Computed properties of Lu3Si2N3O4 (I-4m2)

Lu3Si2N3O4 was derived from La3Si2N3O4 (I-4m2; itself made from La3Ti2N3O4 by substitution) by replacing La by Lu.

Our DFT code relaxed the cell in r2SCAN, with our DFT code's soft PAW datasets, plane waves to 500 eV, Gaussian smearing of 0.1 eV. A copy was also relaxed with the hybrid HSE06 (our DFT code) and PBEsol (our DFT code).

Computing times, on virtual CPUs of a shared AMD EPYC server
Method | k-points | One run
r2SCAN (our DFT code) | 6×6×6 | 48 s on 1 CPU
r2SCAN (VASP) | 6×6×6 | not given
PBEsol (our DFT code) | 6×6×6 | 37 s on 1 CPU
r2SCAN+D3(BJ)-ATM (our DFT code) | 6×6×6 | 29 s on 1 CPU
HISS+SOC (our DFT code) | 4×4×4 | 3.3 min on 6 CPUs
HSE06 (our DFT code) | 6×6×6 | 81 s on 4 CPUs
One run is the wall time to compute the 12-atom cell from scratch, at fixed geometry with those k-points, plus any analysis of its bands, orbitals and charges, which differs between methods.

A machine-learned potential finds that this structure, once disturbed, distorts and gains at least 28 meV per atom.

The crystal is tetragonal (I-4m2). Its primitive cell in fractional coordinates:
a, b, c = 3.519, 3.519, 10.113 Å; α, β, γ = 100.02°, 79.98°, 90°
N 0.5 0.5 0
N 0.0994 0.4006 0.8013
N 0.4006 0.0994 0.1987
O 0.2943 0.7057 0.4113
O 0.7057 0.2943 0.5887
O 0.6062 0.8938 0.7877
O 0.8938 0.6062 0.2123
Si 0.4097 0.5903 0.1806
Si 0.5903 0.4097 0.8194
Lu 0 0 0
Lu 0.1822 0.8178 0.6356
Lu 0.8178 0.1822 0.3644

At 0 K, PBEsol finds no imaginary vibration at the zone centre, though the machine-learned potential MACE-MPA-0 finds it unstable, with imaginary vibration in a supercell of 48 atoms (down to 176i cm⁻¹).

Band gap (eV): r2SCAN gives 2.19, HSE06 gives 3.10, PBEsol gives 1.84
Formation energy (eV/atom): r2SCAN gives −2.422, HSE06 gives −2.280, PBEsol gives −2.301
Volume per atom (Å³): r2SCAN gives 10.12, HSE06 gives 10.11, PBEsol gives 10.05
Bulk modulus (GPa): PBEsol gives 233

In r2SCAN the gap is indirect; the valence edge is mainly N p and O p; the conduction edge is mainly Lu d.